Relaxed structures: TiMo8

Films of TiMo8 were cut with (100) or (110) faces. Each has the bulk's composition, and bare surfaces. The in-plane lattice was held at the bulk's, and all atoms relaxed.

TiMo8 (I4/mmm), relaxed in r2SCAN+SOC:
{"group": "I4/mmm", "cell": {"a": 9.455, "c": 3.15}, "sites": [["Mo", "8h", 0.1687, 0.1687, 0.5], ["Mo", "8i", 0, 0.3327, 0], ["Ti", "2a", 0, 0, 0]]}

The (100) surface of TiMo8 (I4/mmm), 9.4 Å film, relaxed in r2SCAN:
18
Lattice="3.1493 0 0 0 9.4529 0 0 0 20.8522" pbc="T T F"
Mo 0 0 6.49
Mo 0 2.702 6.578
Mo 0 6.751 6.578
Ti 1.575 4.726 7.915
Mo 1.575 1.532 8.105
Mo 1.575 7.921 8.105
Mo 0 3.146 9.637
Mo 0 6.307 9.637
Mo 0 0 9.742
Mo 1.575 4.726 11.11
Mo 1.575 1.58 11.215
Mo 1.575 7.873 11.215
Mo 0 3.195 12.747
Mo 0 6.258 12.747
Ti 0 0 12.937
Mo 1.575 2.025 14.274
Mo 1.575 7.428 14.274
Mo 1.575 4.726 14.362

The (100) surface of TiMo8 (I4/mmm), 9.4 Å film, relaxed in PBEsol:
18
Lattice="3.1283 0 0 0 9.3839 0 0 0 20.8522" pbc="T T F"
Mo 0 0 6.523
Mo 0 2.724 6.616
Mo 0 6.66 6.616
Ti 1.564 4.692 7.937
Mo 1.564 1.523 8.12
Mo 1.564 7.861 8.12
Mo 0 3.128 9.64
Mo 0 6.256 9.64
Mo 0 0 9.734
Mo 1.564 4.692 11.118
Mo 1.564 1.564 11.213
Mo 1.564 7.82 11.213
Mo 0 3.169 12.732
Mo 0 6.215 12.732
Ti 0 0 12.915
Mo 1.564 1.968 14.236
Mo 1.564 7.416 14.236
Mo 1.564 4.692 14.329

The (100) surface of TiMo8 (I4/mmm), 9.4 Å film, relaxed in r2SCAN+SOC:
18
Lattice="3.1497 0 0 0 9.4557 0 0 0 20.8522" pbc="T T F"
Mo 0 0 6.492
Mo 0 2.706 6.578
Mo 0 6.75 6.578
Ti 1.575 4.728 7.917
Mo 1.575 1.533 8.105
Mo 1.575 7.923 8.105
Mo 0 3.147 9.636
Mo 0 6.309 9.636
Mo 0 0 9.741
Mo 1.575 4.728 11.111
Mo 1.575 1.581 11.216
Mo 1.575 7.875 11.216
Mo 0 3.195 12.747
Mo 0 6.261 12.747
Ti 0 0 12.936
Mo 1.575 2.022 14.274
Mo 1.575 7.434 14.274
Mo 1.575 4.728 14.36

The (110) surface of TiMo8 (I4/mmm), 13.3 Å film, relaxed in r2SCAN:
18
Lattice="3.1493 0 0 -1.5747 6.6842 0 0 0 24.1047" pbc="T T F"
Mo 0 0 6.525
Mo 1.575 2.183 6.575
Mo 0 4.501 6.575
Ti 1.575 0 8.726
Mo 0 2.247 8.688
Mo 1.575 4.437 8.688
Mo 1.575 2.23 10.936
Mo 0 4.455 10.936
Mo 0 0 10.967
Mo 1.575 0 13.138
Mo 0 2.23 13.169
Mo 1.575 4.455 13.169
Ti 0 0 15.379
Mo 1.575 2.247 15.417
Mo 0 4.437 15.417
Mo 0 2.183 17.529
Mo 1.575 4.501 17.529
Mo 1.575 0 17.58

The (110) surface of TiMo8 (I4/mmm), 13.3 Å film, relaxed in PBEsol:
18
Lattice="3.1283 0 0 -1.5642 6.6354 0 0 0 24.1047" pbc="T T F"
Mo 0 0 6.571
Mo 1.564 2.171 6.613
Mo 0 4.464 6.613
Ti 1.564 0 8.747
Mo 0 2.227 8.714
Mo 1.564 4.408 8.714
Mo 1.564 2.213 10.942
Mo 0 4.422 10.942
Mo 0 0 10.97
Mo 1.564 0 13.135
Mo 0 2.213 13.162
Mo 1.564 4.422 13.162
Ti 0 0 15.357
Mo 1.564 2.227 15.391
Mo 0 4.408 15.391
Mo 1.564 0 17.534
Mo 0 2.171 17.491
Mo 1.564 4.464 17.491

The (110) surface of TiMo8 (I4/mmm), 13.3 Å film, relaxed in r2SCAN+SOC:
18
Lattice="3.1497 0 0 -1.5749 6.6862 0 0 0 24.1047" pbc="T T F"
Mo 0 0 6.525
Mo 1.575 2.184 6.575
Mo 0 4.502 6.575
Ti 1.575 0 8.725
Mo 0 2.248 8.688
Mo 1.575 4.439 8.688
Mo 1.575 2.23 10.936
Mo 0 4.456 10.936
Mo 0 0 10.967
Mo 1.575 0 13.138
Mo 0 2.23 13.169
Mo 1.575 4.456 13.169
Ti 0 0 15.38
Mo 1.575 2.248 15.416
Mo 0 4.439 15.416
Mo 0 2.184 17.529
Mo 1.575 4.502 17.529
Mo 1.575 0 17.58
